Relaxed structures: SnBi4Te7

The amount of Pb in SnBi4Te7 was varied, by putting it in place of one Bi atom (site 2 of 2) in cells of 36 and 12 atoms. In each cell the atoms and the lattice relaxed.

SnBi4Te7 (P-3m1), relaxed in rev-vdW-DF2 (VASP):
{"group": "P-3m1", "cell": {"a": 4.438, "c": 24.13}, "sites": [["Bi", "2d", "1/3", "2/3", 0.5842], ["Bi", "2d", "1/3", "2/3", 0.8377], ["Sn", "1a", 0, 0, 0], ["Te", "1b", 0, 0, 0.5], ["Te", "2c", 0, 0, 0.2337], ["Te", "2d", "1/3", "2/3", 0.0774], ["Te", "2d", "1/3", "2/3", 0.3441]]}

Pb substituting for Bi (site 2 of 2) in SnBi4Te7 (P-3m1), 8.33% Pb, relaxed in rev-vdW-DF2 (VASP):
{"group": "P31m", "cell": {"a": 7.668, "c": 24.079}, "sites": [["Bi", "1a", 0, 0, 0.1638], ["Bi", "2b", "1/3", "2/3", 0.1638], ["Bi", "2b", "1/3", "2/3", 0.4137], ["Bi", "3c", 0, 0.6665, 0.8363], ["Bi", "3c", 0, 0.667, 0.5843], ["Pb", "1a", 0, 0, 0.4157], ["Sn", "3c", 0, 0.3331, 0.0001], ["Te", "1a", 0, 0, 0.6574], ["Te", "1a", 0, 0, 0.9227], ["Te", "2b", "1/3", "2/3", 0.6571], ["Te", "2b", "1/3", "2/3", 0.9228], ["Te", "3c", 0, 0.3318, 0.2357], ["Te", "3c", 0, 0.3334, 0.7644], ["Te", "3c", 0, 0.3369, 0.5016], ["Te", "3c", 0, 0.6605, 0.3422], ["Te", "3c", 0, 0.6659, 0.0772]]}

Pb substituting for Bi (site 2 of 2) in SnBi4Te7 (P-3m1), 25% Pb, relaxed in rev-vdW-DF2 (VASP):
12
Lattice="4.4162 0 0 -2.2081 3.8245 0 0 0 24.0979" pbc="T T T"
Sn 0 0 0.011
Te 0 2.55 1.854
Bi 2.208 1.275 3.972
Te 0 0 5.708
Te 0 2.55 8.204
Pb 2.208 1.275 9.941
Te 0 0 12.128
Bi 0 2.55 14.07
Te 2.208 1.275 15.861
Te 0 0 18.405
Bi 0 2.55 20.14
Te 2.208 1.275 22.244
